Relaxed structures: Pb5SnSe6

Biaxial strain was applied to Pb5SnSe6 in the (010) plane. Positive strain is tensile. Indices refer to the conventional cell of the ordered crystal (P2/m). On the cubic axes of the simpler crystal in which Sn and Pb aren't told apart, (010) is of the type {110}. The atoms and the rest of the lattice relaxed, so that the only stress is the imposed one.

Pb5SnSe6 (P2/m), relaxed in r2SCAN (VASP):
{"group": "P2/m", "cell": {"a": 7.538, "b": 4.351, "c": 10.658, "beta": 90.02}, "sites": [["Pb", "1e", 0.5, 0.5, 0], ["Pb", "2m", 0.333, 0, 0.669], ["Pb", "2n", 0.1665, 0.5, 0.3329], ["Se", "1c", 0, 0, 0.5], ["Se", "1h", 0.5, 0.5, 0.5], ["Se", "2m", 0.3291, 0, 0.1644], ["Se", "2n", 0.1625, 0.5, 0.8377], ["Sn", "1a", 0, 0, 0]]}

Pb5SnSe6 (P2/m), -0.8% biaxial strain in the (010) plane, relaxed in r2SCAN (VASP):
{"group": "P2/m", "cell": {"a": 7.485, "b": 4.371, "c": 10.585, "beta": 90.15}, "sites": [["Pb", "1e", 0.5, 0.5, 0], ["Pb", "2m", 0.3331, 0, 0.6691], ["Pb", "2n", 0.1665, 0.5, 0.3329], ["Se", "1c", 0, 0, 0.5], ["Se", "1h", 0.5, 0.5, 0.5], ["Se", "2m", 0.329, 0, 0.1644], ["Se", "2n", 0.1625, 0.5, 0.8378], ["Sn", "1a", 0, 0, 0]]}

Pb5SnSe6 (P2/m), -0.8% biaxial strain in the (010) plane, relaxed in PBE (VASP):
{"group": "P2/m", "cell": {"a": 7.534, "b": 4.404, "c": 10.633, "beta": 90.06}, "sites": [["Pb", "1e", 0.5, 0.5, 0], ["Pb", "2m", 0.3332, 0, 0.6691], ["Pb", "2n", 0.1665, 0.5, 0.333], ["Se", "1c", 0, 0, 0.5], ["Se", "1h", 0.5, 0.5, 0.5], ["Se", "2m", 0.329, 0, 0.1644], ["Se", "2n", 0.1626, 0.5, 0.8377], ["Sn", "1a", 0, 0, 0]]}

Pb5SnSe6 (P2/m), +0.8% biaxial strain in the (010) plane, relaxed in r2SCAN (VASP):
{"group": "P2/m", "cell": {"a": 7.605, "b": 4.32, "c": 10.756, "beta": 90.15}, "sites": [["Pb", "1e", 0.5, 0.5, 0], ["Pb", "2m", 0.3329, 0, 0.6688], ["Pb", "2n", 0.1665, 0.5, 0.3328], ["Se", "1c", 0, 0, 0.5], ["Se", "1h", 0.5, 0.5, 0.5], ["Se", "2m", 0.3293, 0, 0.1645], ["Se", "2n", 0.1626, 0.5, 0.8377], ["Sn", "1a", 0, 0, 0]]}

Pb5SnSe6 (P2/m), +0.8% biaxial strain in the (010) plane, relaxed in PBE (VASP):
{"group": "P2/m", "cell": {"a": 7.656, "b": 4.353, "c": 10.805, "beta": 90.06}, "sites": [["Pb", "1e", 0.5, 0.5, 0], ["Pb", "2m", 0.333, 0, 0.6689], ["Pb", "2n", 0.1666, 0.5, 0.3329], ["Se", "1c", 0, 0, 0.5], ["Se", "1h", 0.5, 0.5, 0.5], ["Se", "2m", 0.3293, 0, 0.1645], ["Se", "2n", 0.1626, 0.5, 0.8377], ["Sn", "1a", 0, 0, 0]]}

Pb5SnSe6 (P2/m), +1.6% biaxial strain in the (010) plane, relaxed in r2SCAN (VASP):
{"group": "P2/m", "cell": {"a": 7.666, "b": 4.296, "c": 10.841, "beta": 90.15}, "sites": [["Pb", "1e", 0.5, 0.5, 0], ["Pb", "2m", 0.3328, 0, 0.6687], ["Pb", "2n", 0.1665, 0.5, 0.3327], ["Se", "1c", 0, 0, 0.5], ["Se", "1h", 0.5, 0.5, 0.5], ["Se", "2m", 0.3294, 0, 0.1645], ["Se", "2n", 0.1626, 0.5, 0.8377], ["Sn", "1a", 0, 0, 0]]}

Pb5SnSe6 (P2/m), +1.6% biaxial strain in the (010) plane, relaxed in PBE (VASP):
{"group": "P2/m", "cell": {"a": 7.716, "b": 4.329, "c": 10.891, "beta": 90.06}, "sites": [["Pb", "1e", 0.5, 0.5, 0], ["Pb", "2m", 0.3328, 0, 0.6688], ["Pb", "2n", 0.1666, 0.5, 0.3328], ["Se", "1c", 0, 0, 0.5], ["Se", "1h", 0.5, 0.5, 0.5], ["Se", "2m", 0.3295, 0, 0.1646], ["Se", "2n", 0.1626, 0.5, 0.8376], ["Sn", "1a", 0, 0, 0]]}

Pb5SnSe6 (P2/m), +1.6% biaxial strain in the (010) plane, other dimensions held, relaxed in r2SCAN (VASP) (doubtful):
{"group": "P2/m", "cell": {"a": 7.666, "b": 4.342, "c": 10.841, "beta": 90.15}, "sites": [["Pb", "1e", 0.5, 0.5, 0], ["Pb", "2m", 0.3328, 0, 0.6686], ["Pb", "2n", 0.1664, 0.5, 0.3326], ["Se", "1c", 0, 0, 0.5], ["Se", "1h", 0.5, 0.5, 0.5], ["Se", "2m", 0.3294, 0, 0.1645], ["Se", "2n", 0.1627, 0.5, 0.8376], ["Sn", "1a", 0, 0, 0]]}

Pb5SnSe6 (P2/m), +1.6% biaxial strain in the (010) plane, other dimensions held, relaxed in PBE (VASP):
{"group": "P2/m", "cell": {"a": 7.716, "b": 4.382, "c": 10.891, "beta": 90.06}, "sites": [["Pb", "1e", 0.5, 0.5, 0], ["Pb", "2m", 0.3329, 0, 0.6687], ["Pb", "2n", 0.1665, 0.5, 0.3328], ["Se", "1c", 0, 0, 0.5], ["Se", "1h", 0.5, 0.5, 0.5], ["Se", "2m", 0.3295, 0, 0.1646], ["Se", "2n", 0.1627, 0.5, 0.8376], ["Sn", "1a", 0, 0, 0]]}
